Crystal record: CsHgScF6 (P312)

This crystal was modelled from KHgGaF6 (P312) by replacing K by Cs, then replacing Ga by Sc.

How was it computed?
The geometry is from HSE06 (VASP, 520 eV cutoff) under symmetry constraints. Single-point runs followed with SCAN (GPAW). Values from r2SCAN (VASP) and the machine-learned potential PET-MAD-S 1.6 follow a separate relaxation.

Computing times, on virtual CPUs of a shared AMD EPYC server
Method | k-points | One run
HSE06 (VASP) | 3×3×3 | not given
r2SCAN (VASP) | 5×5×4 | not given
SCAN (GPAW) | 5×5×4 | 9 min on 6 CPUs
OFR2 (VASP) | 5×5×4 | not given
SCAN0 (VASP) | 3×3×2 | not given
PET-MAD-S 1.6 | n/a | under 1 s on 1 CPU
One run is the wall time to compute the 9-atom cell from scratch, at fixed geometry with those k-points, plus any analysis of its bands, orbitals and charges, which differs between methods. Semilocal runs correct the energies, forces and stresses of HSE06 (VASP) for a coarse k-mesh, and a single run's time leaves them out.

Spin-orbit coupling is left out of the properties listed below, though the crystal holds Hg. The HSE06 k-mesh is coarse, which can put its gap about 0.05 eV off.

Where are the atoms?
data_CsHgScF6
_symmetry_space_group_name_H-M 'P312'
_symmetry_Int_Tables_number 149
_cell_length_a 5.975
_cell_length_b 5.975
_cell_length_c 6.229
_cell_angle_alpha 90
_cell_angle_beta 90
_cell_angle_gamma 120
loop_
_atom_site_label
_atom_site_fract_x
_atom_site_fract_y
_atom_site_fract_z
F1 0.6298 0.0349 0.3168
Cs1 0 0 0
Sc1 0.6667 0.3333 0.5
Hg1 0.3333 0.6667 0.5

Cs has 6 F at 3.05 Å; Sc has 6 F at 2.03 Å; Hg has 6 F at 2.32 Å.

What does the calculation predict?
Property | HSE06 | r2SCAN | PET-MAD-S 1.6 | SCAN
Band gap (eV) | 5.40 | 3.97 | n/a | 4.05
Formation energy (eV/atom) | −3.022 | −3.095 | −3.127 | n/a
Volume per atom (Å³) | 21.40 | 20.98 | 21.04 | n/a
Bulk modulus (GPa) | n/a | n/a | 27 | n/a
Harmonic-mean electron mass (m_e) | 0.892 | 0.948 | n/a | n/a

In HSE06 the gap is direct; the valence edge is mainly F p and Hg d; the conduction edge is mainly Hg s and F p.

What is known of its stability?
At 0 K, PET-MAD-S 1.6 finds no imaginary vibration in a supercell of 72 atoms.